Relaxed structures from a DFT study of W on C's site in C (Fd-3m)

They can include metastable forms, forms that only their symmetry keeps from distorting, and reference structures, such as a clean host or a free molecule. Many lattices were held, and may come from another functional.

A supercell with the defect (63 C and 1 W atoms, charge +1, net moment 1 μB), relaxed in r2SCAN:
64
Lattice="0 0 7.1222 0 -7.1222 0 7.1222 0 0" pbc="T T T"
W 0.445 -6.677 0.445
C 4.006 -6.677 0.445
C 2.28 -4.849 0.431
C 0.444 -3.116 0.445
C 4.006 -3.116 0.445
C 5.731 -1.383 0.431
C 5.731 -4.849 0.459
C 2.28 -1.383 0.459
C 3.131 -5.784 1.338
C 1.336 -3.998 1.332
C 4.866 -3.977 1.335
C 3.145 -2.255 1.335
C 6.675 -2.234 1.332
C 4.88 -0.448 1.338
C 6.478 -5.613 1.51
C 1.533 -0.62 1.51
C 3.999 -4.89 2.232
C 2.229 -3.122 2.229
C 5.782 -3.11 2.229
C 4.012 -1.342 2.232
C 2.28 -6.691 2.273
C 5.731 -6.663 2.273
C 0.435 -4.862 2.26
C 0.454 -1.37 2.26
C 1.336 -5.791 3.124
C 4.866 -5.787 3.145
C 3.113 -4.007 3.116
C 6.677 -3.984 3.138
C 1.335 -2.248 3.138
C 4.898 -2.225 3.116
C 3.145 -0.445 3.145
C 6.675 -0.441 3.124
C 0.445 -6.677 4.006
C 4.006 -6.677 4.006
C 2.229 -4.894 4
C 5.782 -4.894 4.013
C 0.445 -3.116 4.006
C 4.006 -3.116 4.006
C 2.229 -1.339 4.013
C 5.782 -1.339 4
C 3.145 -5.787 4.868
C 6.675 -5.791 4.888
C 1.335 -3.984 4.874
C 4.898 -4.007 4.897
C 3.113 -2.225 4.897
C 6.677 -2.248 4.874
C 1.336 -0.441 4.888
C 4.866 -0.445 4.868
C 2.28 -6.663 5.739
C 5.731 -6.691 5.739
C 0.454 -4.862 5.752
C 4.012 -4.89 5.78
C 2.229 -3.11 5.784
C 5.782 -3.122 5.784
C 0.435 -1.37 5.752
C 3.999 -1.342 5.78
C 1.533 -5.613 6.503
C 6.478 -0.62 6.503
C 4.88 -5.784 6.675
C 3.145 -3.977 6.677
C 6.675 -3.998 6.681
C 4.866 -2.255 6.677
C 1.336 -2.234 6.681
C 3.131 -0.448 6.675

A supercell with the defect (215 C and 1 W atoms, charge +1, net moment 1 μB), relaxed in r2SCAN:
216
Lattice="0 0 10.6834 0 -10.6834 0 10.6834 0 0" pbc="T T T"
W 0.46 -10.244 0.439
C 4.024 -10.238 0.445
C 7.55 -10.238 0.445
C 5.787 -8.453 0.445
C 2.292 -8.402 0.429
C 0.445 -6.669 0.444
C 4.029 -6.655 0.443
C 7.546 -6.656 0.447
C 2.229 -4.897 0.445
C 5.787 -4.897 0.445
C 9.345 -4.897 0.445
C 0.445 -3.124 0.446
C 4.029 -3.138 0.447
C 7.545 -3.138 0.444
C 9.28 -1.39 0.433
C 5.787 -1.341 0.445
C 9.282 -8.404 0.459
C 2.293 -1.392 0.463
C 3.144 -9.346 1.338
C 6.668 -9.344 1.339
C 1.339 -7.553 1.33
C 4.903 -7.56 1.337
C 8.412 -7.527 1.339
C 3.122 -5.782 1.336
C 6.668 -5.777 1.336
C 10.235 -5.782 1.338
C 1.338 -4.012 1.339
C 4.906 -4.016 1.337
C 8.452 -4.011 1.336
C 3.163 -2.268 1.34
C 6.67 -2.234 1.338
C 10.235 -2.241 1.332
C 4.905 -0.449 1.34
C 8.427 -0.448 1.339
C 10.035 -9.18 1.503
C 1.541 -0.627 1.52
C 5.787 -10.238 2.231
C 4.017 -8.453 2.23
C 7.546 -8.448 2.235
C 2.229 -6.673 2.227
C 5.785 -6.672 2.229
C 9.338 -6.662 2.232
C 0.445 -4.897 2.229
C 4.01 -4.899 2.229
C 7.564 -4.895 2.229
C 2.236 -3.133 2.233
C 5.789 -3.122 2.23
C 9.344 -3.121 2.228
C 4.029 -1.346 2.237
C 7.556 -1.34 2.231
C 2.292 -10.255 2.282
C 9.282 -10.225 2.279
C 0.435 -8.421 2.262
C 0.456 -1.378 2.269
C 1.339 -9.353 3.131
C 4.903 -9.346 3.124
C 3.117 -7.567 3.117
C 6.668 -7.561 3.123
C 10.232 -7.538 3.146
C 1.336 -5.784 3.12
C 4.896 -5.787 3.118
C 8.453 -5.78 3.121
C 3.121 -4.014 3.122
C 6.678 -4.007 3.119
C 10.237 -4.01 3.121
C 4.906 -2.233 3.124
C 8.456 -2.227 3.117
C 6.67 -0.447 3.124
C 10.235 -0.442 3.131
C 8.412 -9.345 3.156
C 1.341 -2.26 3.151
C 3.163 -0.45 3.159
C 0.445 -10.239 4.014
C 4.029 -10.24 4.028
C 7.546 -10.237 4.027
C 2.229 -8.456 4.011
C 5.785 -8.454 4.012
C 9.338 -8.452 4.021
C 0.444 -6.663 4.02
C 4.007 -6.676 4.007
C 7.564 -6.674 4.01
C 2.228 -4.899 4.01
C 5.787 -4.897 4.008
C 9.345 -4.895 4.01
C 0.447 -3.133 4.023
C 4.01 -3.12 4.01
C 7.567 -3.118 4.008
C 2.236 -1.343 4.023
C 5.789 -1.34 4.012
C 9.345 -1.338 4.011
C 3.122 -9.347 4.901
C 6.668 -9.347 4.906
C 10.235 -9.345 4.901
C 1.336 -7.563 4.899
C 4.896 -7.565 4.897
C 8.453 -7.562 4.903
C 3.117 -5.787 4.897
C 6.676 -5.785 4.898
C 10.237 -5.781 4.903
C 1.336 -4.014 4.904
C 4.898 -4.008 4.898
C 8.456 -4.007 4.897
C 3.121 -2.231 4.904
C 6.678 -2.228 4.898
C 10.237 -2.23 4.901
C 1.338 -0.448 4.902
C 4.906 -0.446 4.907
C 8.452 -0.446 4.901
C 2.229 -10.238 5.787
C 5.787 -10.238 5.787
C 9.345 -10.238 5.787
C 0.445 -8.455 5.786
C 4.01 -8.454 5.784
C 7.564 -8.455 5.788
C 2.228 -6.673 5.784
C 5.787 -6.675 5.786
C 9.345 -6.674 5.788
C 0.445 -4.897 5.787
C 4.008 -4.897 5.787
C 7.566 -4.897 5.787
C 2.228 -3.12 5.789
C 5.787 -3.118 5.787
C 9.345 -3.12 5.785
C 0.445 -1.338 5.787
C 4.01 -1.339 5.789
C 7.564 -1.339 5.785
C 1.338 -9.345 6.672
C 4.906 -9.347 6.667
C 8.452 -9.347 6.672
C 3.121 -7.561 6.67
C 6.678 -7.565 6.676
C 10.237 -7.563 6.673
C 1.336 -5.779 6.67
C 4.898 -5.785 6.675
C 8.456 -5.786 6.677
C 3.117 -4.006 6.677
C 6.676 -4.008 6.676
C 10.237 -4.012 6.671
C 1.336 -2.229 6.675
C 4.896 -2.228 6.677
C 8.452 -2.231 6.671
C 3.122 -0.445 6.673
C 6.668 -0.446 6.667
C 10.235 -0.448 6.672
C 4.029 -10.236 7.546
C 7.545 -10.24 7.546
C 0.445 -10.237 7.559
C 5.789 -8.454 7.561
C 9.344 -8.455 7.562
C 2.236 -8.45 7.55
C 0.447 -6.661 7.551
C 4.01 -6.673 7.563
C 7.567 -6.676 7.566
C 2.228 -4.894 7.564
C 5.787 -4.896 7.565
C 9.345 -4.898 7.564
C 0.444 -3.13 7.553
C 4.007 -3.117 7.566
C 7.564 -3.119 7.564
C 2.229 -1.337 7.563
C 5.785 -1.339 7.562
C 9.338 -1.341 7.552
C 10.235 -9.351 8.443
C 3.163 -9.343 8.415
C 6.67 -9.346 8.45
C 1.341 -7.533 8.423
C 10.232 -2.256 8.428
C 1.339 -0.439 8.443
C 8.411 -0.448 8.416
C 4.906 -7.56 8.45
C 8.456 -7.566 8.457
C 3.121 -5.779 8.452
C 6.678 -5.786 8.455
C 10.237 -5.783 8.453
C 1.336 -4.009 8.454
C 4.896 -4.006 8.455
C 8.452 -4.013 8.452
C 3.117 -2.226 8.458
C 6.668 -2.232 8.451
C 4.903 -0.446 8.45
C 9.281 -10.251 9.294
C 2.292 -10.221 9.292
C 5.787 -10.238 9.343
C 7.556 -8.453 9.343
C 0.456 -8.415 9.305
C 4.029 -8.447 9.337
C 2.236 -6.66 9.34
C 5.789 -6.671 9.344
C 9.345 -6.672 9.345
C 0.445 -4.896 9.345
C 4.01 -4.894 9.345
C 7.564 -4.898 9.345
C 2.229 -3.12 9.346
C 5.785 -3.122 9.344
C 9.338 -3.131 9.342
C 0.434 -1.372 9.311
C 4.017 -1.34 9.344
C 7.545 -1.345 9.338
C 1.541 -9.164 10.057
C 10.026 -0.617 10.067
C 4.905 -9.344 10.234
C 8.427 -9.344 10.235
C 6.67 -7.559 10.237
C 10.234 -7.552 10.241
C 3.163 -7.524 10.233
C 1.338 -5.781 10.235
C 4.906 -5.776 10.237
C 8.452 -5.782 10.238
C 3.122 -4.011 10.238
C 6.668 -4.016 10.237
C 10.235 -4.011 10.236
C 8.411 -2.267 10.235
C 1.339 -2.24 10.244
C 4.903 -2.233 10.237
C 3.145 -0.447 10.237
C 6.668 -0.449 10.235

A supercell with the defect (63 C and 1 W atoms, charge +1, net moment 1 μB), relaxed in HSE06 with r2SCAN's correction to the forces for the k-mesh:
64
Lattice="0 0 7.0868 0 -7.0868 0 7.0868 0 0" pbc="T T T"
W 0.444 -6.645 0.441
C 3.987 -6.645 0.442
C 2.271 -4.824 0.43
C 0.444 -3.101 0.442
C 3.987 -3.101 0.443
C 5.703 -1.378 0.43
C 5.703 -4.825 0.455
C 2.271 -1.378 0.455
C 3.116 -5.754 1.333
C 1.33 -3.978 1.326
C 4.842 -3.956 1.329
C 3.129 -2.243 1.329
C 6.641 -2.221 1.326
C 4.855 -0.445 1.332
C 6.442 -5.583 1.504
C 1.529 -0.617 1.505
C 3.982 -4.866 2.221
C 0.435 -4.839 2.248
C 2.219 -3.107 2.217
C 5.755 -3.096 2.217
C 0.452 -1.364 2.249
C 3.993 -1.336 2.221
C 2.271 -6.657 2.262
C 5.703 -6.632 2.262
C 1.33 -5.761 3.109
C 4.842 -5.757 3.13
C 3.097 -3.986 3.101
C 6.643 -3.964 3.123
C 1.328 -2.236 3.123
C 4.874 -2.214 3.101
C 3.129 -0.442 3.13
C 6.641 -0.438 3.109
C 0.444 -6.645 3.986
C 3.987 -6.644 3.986
C 2.219 -4.87 3.98
C 5.755 -4.87 3.991
C 0.443 -3.101 3.985
C 3.987 -3.101 3.985
C 2.219 -1.332 3.991
C 5.755 -1.333 3.98
C 3.129 -5.757 4.844
C 4.842 -0.442 4.844
C 6.641 -5.761 4.865
C 1.328 -3.964 4.851
C 4.874 -3.986 4.873
C 3.097 -2.214 4.873
C 6.643 -2.235 4.851
C 1.33 -0.438 4.865
C 5.703 -6.657 5.709
C 2.271 -6.632 5.709
C 0.452 -4.838 5.723
C 0.435 -1.364 5.723
C 3.993 -4.866 5.75
C 2.219 -3.095 5.754
C 5.755 -3.107 5.754
C 3.982 -1.336 5.751
C 1.529 -5.582 6.469
C 6.442 -0.618 6.469
C 4.855 -5.754 6.642
C 3.129 -3.956 6.644
C 6.641 -3.978 6.649
C 1.33 -2.221 6.649
C 4.842 -2.243 6.644
C 3.115 -0.445 6.642

A supercell with the defect (63 C and 1 W atoms, charge +1, net moment 1 μB), relaxed in PBEsol with r2SCAN's correction to the forces for the k-mesh:
64
Lattice="0 0 7.1099 0 -7.1099 0 7.1099 0 0" pbc="T T T"
W 0.449 -6.667 0.443
C 4 -6.666 0.444
C 2.279 -4.841 0.432
C 0.445 -3.111 0.444
C 4 -3.111 0.444
C 5.721 -1.382 0.433
C 5.722 -4.841 0.454
C 2.278 -1.382 0.456
C 3.126 -5.773 1.337
C 1.334 -3.991 1.33
C 4.857 -3.97 1.334
C 3.14 -2.25 1.335
C 6.663 -2.229 1.33
C 4.871 -0.447 1.337
C 6.461 -5.601 1.509
C 1.536 -0.622 1.514
C 3.995 -4.882 2.228
C 2.227 -3.118 2.224
C 5.774 -3.106 2.224
C 4.006 -1.341 2.228
C 2.279 -6.678 2.269
C 5.722 -6.656 2.269
C 0.439 -4.857 2.253
C 0.452 -1.368 2.255
C 1.335 -5.78 3.119
C 4.857 -5.776 3.14
C 3.107 -3.998 3.111
C 6.664 -3.978 3.132
C 1.333 -2.243 3.133
C 4.89 -2.221 3.112
C 3.14 -0.444 3.141
C 6.663 -0.44 3.119
C 0.445 -6.666 3.998
C 4 -6.666 3.999
C 2.227 -4.886 3.992
C 5.774 -4.886 4.004
C 0.445 -3.111 3.999
C 4 -3.111 3.999
C 2.226 -1.337 4.005
C 5.774 -1.337 3.993
C 3.14 -5.775 4.859
C 6.663 -5.78 4.881
C 1.333 -3.977 4.867
C 4.89 -3.998 4.889
C 3.107 -2.221 4.889
C 6.664 -2.242 4.868
C 1.334 -0.439 4.881
C 4.857 -0.444 4.86
C 2.279 -6.654 5.728
C 5.721 -6.677 5.728
C 0.452 -4.855 5.742
C 0.439 -1.366 5.744
C 4.006 -4.882 5.769
C 2.226 -3.105 5.773
C 5.774 -3.117 5.773
C 3.994 -1.341 5.769
C 1.536 -5.596 6.487
C 6.459 -0.619 6.491
C 4.871 -5.773 6.663
C 3.14 -3.969 6.666
C 6.663 -3.991 6.67
C 4.857 -2.25 6.666
C 1.334 -2.228 6.671
C 3.126 -0.446 6.664
